Relaxed structures: ReCrB2

In ReCrB2, every Cr atom was replaced by Ti, V, Nb or Mo. Each began in the structure of ReCrB2, and the atoms and the lattice relaxed within its symmetry.

ReCrB2 (Amm2), relaxed in AM05 (VASP):
{"group": "Amm2", "cell": {"a": 2.969, "b": 2.983, "c": 8.152}, "sites": [["B", "2a", 0, 0, 0.2815], ["B", "2b", 0.5, 0, 0.4094], ["Cr", "2b", 0.5, 0, 0.7152], ["Re", "2a", 0, 0, 0.999]]}

ReCrB2 (Amm2), relaxed in SOGGA11 (VASP):
{"group": "Amm2", "cell": {"a": 3.007, "b": 3.067, "c": 8.327}, "sites": [["B", "2a", 0, 0, 0.2837], ["B", "2b", 0.5, 0, 0.4071], ["Cr", "2b", 0.5, 0, 0.715], ["Re", "2a", 0, 0, 0.9994]]}

ReCrB2 (Amm2), relaxed in r2SCAN+rVV10 (our DFT code):
{"group": "Amm2", "cell": {"a": 2.971, "b": 2.988, "c": 8.172}, "sites": [["B", "2a", 0, 0, 0.2818], ["B", "2b", 0.5, 0, 0.4094], ["Cr", "2b", 0.5, 0, 0.7153], ["Re", "2a", 0, 0, 0.9987]]}

ReCrB2 (Amm2), relaxed in HSEsol (our DFT code):
{"group": "Amm2", "cell": {"a": 2.943, "b": 2.95, "c": 8.165}, "sites": [["B", "2a", 0, 0, 0.2806], ["B", "2b", 0.5, 0, 0.4088], ["Cr", "2b", 0.5, 0, 0.7172], ["Re", "2a", 0, 0, 0.9986]]}

ReCrB2 (Amm2), relaxed in LDA (SIESTA):
{"group": "Amm2", "cell": {"a": 2.953, "b": 2.964, "c": 8.121}, "sites": [["B", "2a", 0, 0, 0.2809], ["B", "2b", 0.5, 0, 0.4097], ["Cr", "2b", 0.5, 0, 0.7156], ["Re", "2a", 0, 0, 0.999]]}

ReTiB2 (Amm2), relaxed in PBEsol (our DFT code):
{"group": "Amm2", "cell": {"a": 3.029, "b": 3.126, "c": 8.283}, "sites": [["B", "2a", 0, 0, 0.2887], ["B", "2b", 0.5, 0, 0.4105], ["Re", "2a", 0, 0, 0.9992], ["Ti", "2b", 0.5, 0, 0.7068]]}

ReTiB2 (Amm2), relaxed in AM05 (VASP):
{"group": "Amm2", "cell": {"a": 3.027, "b": 3.12, "c": 8.279}, "sites": [["B", "2a", 0, 0, 0.2885], ["B", "2b", 0.5, 0, 0.4105], ["Re", "2a", 0, 0, 0.9994], ["Ti", "2b", 0.5, 0, 0.7069]]}

ReTiB2 (Amm2), relaxed in SOGGA11 (VASP):
{"group": "Amm2", "cell": {"a": 3.07, "b": 3.208, "c": 8.449}, "sites": [["B", "2a", 0, 0, 0.2914], ["B", "2b", 0.5, 0, 0.4083], ["Re", "2a", 0, 0, 0.9998], ["Ti", "2b", 0.5, 0, 0.7057]]}

ReTiB2 (Amm2), relaxed in r2SCAN+rVV10 (our DFT code):
{"group": "Amm2", "cell": {"a": 3.038, "b": 3.134, "c": 8.303}, "sites": [["B", "2a", 0, 0, 0.289], ["B", "2b", 0.5, 0, 0.4104], ["Re", "2a", 0, 0, 0.9992], ["Ti", "2b", 0.5, 0, 0.7067]]}

ReTiB2 (Amm2), relaxed in HSE06 (our DFT code):
{"group": "Amm2", "cell": {"a": 3.038, "b": 3.123, "c": 8.283}, "sites": [["B", "2a", 0, 0, 0.2885], ["B", "2b", 0.5, 0, 0.4102], ["Re", "2a", 0, 0, 0.9995], ["Ti", "2b", 0.5, 0, 0.7069]]}

ReTiB2 (Amm2), relaxed in HSEsol (our DFT code):
{"group": "Amm2", "cell": {"a": 3.025, "b": 3.105, "c": 8.243}, "sites": [["B", "2a", 0, 0, 0.2882], ["B", "2b", 0.5, 0, 0.4105], ["Re", "2a", 0, 0, 0.9996], ["Ti", "2b", 0.5, 0, 0.7069]]}

ReVB2 (Amm2), relaxed in PBEsol (our DFT code):
{"group": "Amm2", "cell": {"a": 2.994, "b": 3.045, "c": 8.171}, "sites": [["B", "2a", 0, 0, 0.2846], ["B", "2b", 0.5, 0, 0.4097], ["Re", "2a", 0, 0, 0.0003], ["V", "2b", 0.5, 0, 0.7105]]}

ReVB2 (Amm2), relaxed in AM05 (VASP):
{"group": "Amm2", "cell": {"a": 2.993, "b": 3.041, "c": 8.169}, "sites": [["B", "2a", 0, 0, 0.2845], ["B", "2b", 0.5, 0, 0.4097], ["Re", "2a", 0, 0, 0.0005], ["V", "2b", 0.5, 0, 0.7106]]}

ReVB2 (Amm2), relaxed in SOGGA11 (VASP):
{"group": "Amm2", "cell": {"a": 3.035, "b": 3.128, "c": 8.337}, "sites": [["B", "2a", 0, 0, 0.2871], ["B", "2b", 0.5, 0, 0.4074], ["Re", "2a", 0, 0, 0.0011], ["V", "2b", 0.5, 0, 0.7096]]}

ReVB2 (Amm2), relaxed in r2SCAN+rVV10 (our DFT code):
{"group": "Amm2", "cell": {"a": 3.0, "b": 3.05, "c": 8.178}, "sites": [["B", "2a", 0, 0, 0.2847], ["B", "2b", 0.5, 0, 0.4097], ["Re", "2a", 0, 0, 0.0003], ["V", "2b", 0.5, 0, 0.7105]]}

ReVB2 (Amm2), relaxed in HSE06 (our DFT code):
{"group": "Amm2", "cell": {"a": 2.995, "b": 3.036, "c": 8.169}, "sites": [["B", "2a", 0, 0, 0.2841], ["B", "2b", 0.5, 0, 0.409], ["Re", "2a", 0, 0, 0.0007], ["V", "2b", 0.5, 0, 0.7114]]}

ReVB2 (Amm2), relaxed in HSEsol (our DFT code):
{"group": "Amm2", "cell": {"a": 2.982, "b": 3.019, "c": 8.132}, "sites": [["B", "2a", 0, 0, 0.2839], ["B", "2b", 0.5, 0, 0.4092], ["Re", "2a", 0, 0, 0.0008], ["V", "2b", 0.5, 0, 0.7113]]}

ReNbB2 (Amm2), relaxed in PBEsol (our DFT code):
{"group": "Amm2", "cell": {"a": 3.081, "b": 3.188, "c": 8.511}, "sites": [["B", "2a", 0, 0, 0.2931], ["B", "2b", 0.5, 0, 0.4116], ["Nb", "2b", 0.5, 0, 0.7061], ["Re", "2a", 0, 0, 0.9945]]}

ReNbB2 (Amm2), relaxed in AM05 (VASP):
{"group": "Amm2", "cell": {"a": 3.079, "b": 3.182, "c": 8.496}, "sites": [["B", "2a", 0, 0, 0.2925], ["B", "2b", 0.5, 0, 0.4116], ["Nb", "2b", 0.5, 0, 0.7063], ["Re", "2a", 0, 0, 0.9948]]}

ReNbB2 (Amm2), relaxed in SOGGA11 (VASP):
{"group": "Amm2", "cell": {"a": 3.098, "b": 3.241, "c": 8.612}, "sites": [["B", "2a", 0, 0, 0.2928], ["B", "2b", 0.5, 0, 0.4086], ["Nb", "2b", 0.5, 0, 0.7072], ["Re", "2a", 0, 0, 0.9966]]}

ReNbB2 (Amm2), relaxed in r2SCAN+rVV10 (our DFT code):
{"group": "Amm2", "cell": {"a": 3.089, "b": 3.194, "c": 8.535}, "sites": [["B", "2a", 0, 0, 0.2933], ["B", "2b", 0.5, 0, 0.4114], ["Nb", "2b", 0.5, 0, 0.7061], ["Re", "2a", 0, 0, 0.9944]]}

ReNbB2 (Amm2), relaxed in HSE06 (our DFT code):
{"group": "Amm2", "cell": {"a": 3.092, "b": 3.183, "c": 8.5}, "sites": [["B", "2a", 0, 0, 0.2929], ["B", "2b", 0.5, 0, 0.4112], ["Nb", "2b", 0.5, 0, 0.7063], ["Re", "2a", 0, 0, 0.9947]]}

ReNbB2 (Amm2), relaxed in HSEsol (our DFT code):
{"group": "Amm2", "cell": {"a": 3.08, "b": 3.166, "c": 8.463}, "sites": [["B", "2a", 0, 0, 0.2927], ["B", "2b", 0.5, 0, 0.4115], ["Nb", "2b", 0.5, 0, 0.7062], ["Re", "2a", 0, 0, 0.9948]]}

ReMoB2 (Amm2), relaxed in PBEsol (our DFT code):
{"group": "Amm2", "cell": {"a": 3.043, "b": 3.091, "c": 8.524}, "sites": [["B", "2a", 0, 0, 0.2895], ["B", "2b", 0.5, 0, 0.413], ["Mo", "2b", 0.5, 0, 0.7099], ["Re", "2a", 0, 0, 0.9927]]}

ReMoB2 (Amm2), relaxed in SOGGA11 (VASP):
{"group": "Amm2", "cell": {"a": 3.048, "b": 3.126, "c": 8.723}, "sites": [["B", "2a", 0, 0, 0.2888], ["B", "2b", 0.5, 0, 0.4095], ["Mo", "2b", 0.5, 0, 0.7123], ["Re", "2a", 0, 0, 0.9946]]}

ReMoB2 (Amm2), relaxed in r2SCAN+rVV10 (our DFT code):
{"group": "Amm2", "cell": {"a": 3.045, "b": 3.094, "c": 8.55}, "sites": [["B", "2a", 0, 0, 0.2898], ["B", "2b", 0.5, 0, 0.4129], ["Mo", "2b", 0.5, 0, 0.71], ["Re", "2a", 0, 0, 0.9925]]}

ReMoB2 (Amm2), relaxed in HSE06 (our DFT code):
{"group": "Amm2", "cell": {"a": 3.038, "b": 3.081, "c": 8.551}, "sites": [["B", "2a", 0, 0, 0.2891], ["B", "2b", 0.5, 0, 0.413], ["Mo", "2b", 0.5, 0, 0.7108], ["Re", "2a", 0, 0, 0.9922]]}

ReMoB2 (Amm2), relaxed in HSEsol (our DFT code):
{"group": "Amm2", "cell": {"a": 3.03, "b": 3.067, "c": 8.494}, "sites": [["B", "2a", 0, 0, 0.2888], ["B", "2b", 0.5, 0, 0.4133], ["Mo", "2b", 0.5, 0, 0.7106], ["Re", "2a", 0, 0, 0.9925]]}

ReMoB2 (Amm2), relaxed in LDA (SIESTA):
{"group": "Amm2", "cell": {"a": 3.03, "b": 3.073, "c": 8.501}, "sites": [["B", "2a", 0, 0, 0.2891], ["B", "2b", 0.5, 0, 0.4133], ["Mo", "2b", 0.5, 0, 0.71], ["Re", "2a", 0, 0, 0.9929]]}

ReMoB2 (Amm2), held on the lattice of ReCrB2, relaxed in r2SCAN (our DFT code):
{"group": "Amm2", "cell": {"a": 2.975, "b": 2.993, "c": 8.187}, "sites": [["B", "2a", 0, 0, 0.2889], ["B", "2b", 0.5, 0, 0.4132], ["Mo", "2b", 0.5, 0, 0.7085], ["Re", "2a", 0, 0, 0.9945]]}

ReMoB2 (Amm2), held on the lattice of ReCrB2, relaxed in PBEsol (our DFT code):
{"group": "Amm2", "cell": {"a": 2.968, "b": 2.987, "c": 8.156}, "sites": [["B", "2a", 0, 0, 0.2885], ["B", "2b", 0.5, 0, 0.4134], ["Mo", "2b", 0.5, 0, 0.7084], ["Re", "2a", 0, 0, 0.9949]]}

ReMoB2 (Amm2), held on the lattice of ReCrB2, relaxed in SOGGA11 (VASP):
{"group": "Amm2", "cell": {"a": 3.007, "b": 3.067, "c": 8.327}, "sites": [["B", "2a", 0, 0, 0.288], ["B", "2b", 0.5, 0, 0.4103], ["Mo", "2b", 0.5, 0, 0.7104], ["Re", "2a", 0, 0, 0.9966]]}

ReMoB2 (Amm2), held on the lattice of ReCrB2, relaxed in r2SCAN+rVV10 (our DFT code):
{"group": "Amm2", "cell": {"a": 2.971, "b": 2.988, "c": 8.172}, "sites": [["B", "2a", 0, 0, 0.2888], ["B", "2b", 0.5, 0, 0.4133], ["Mo", "2b", 0.5, 0, 0.7084], ["Re", "2a", 0, 0, 0.9947]]}

ReMoB2 (Amm2), held on the lattice of ReCrB2, relaxed in HSE06 (our DFT code):
{"group": "Amm2", "cell": {"a": 2.954, "b": 2.966, "c": 8.214}, "sites": [["B", "2a", 0, 0, 0.2887], ["B", "2b", 0.5, 0, 0.4129], ["Mo", "2b", 0.5, 0, 0.7089], ["Re", "2a", 0, 0, 0.9946]]}

ReMoB2 (Amm2), held on the lattice of ReCrB2, relaxed in HSEsol (our DFT code):
{"group": "Amm2", "cell": {"a": 2.943, "b": 2.95, "c": 8.165}, "sites": [["B", "2a", 0, 0, 0.2886], ["B", "2b", 0.5, 0, 0.4131], ["Mo", "2b", 0.5, 0, 0.7087], ["Re", "2a", 0, 0, 0.9948]]}
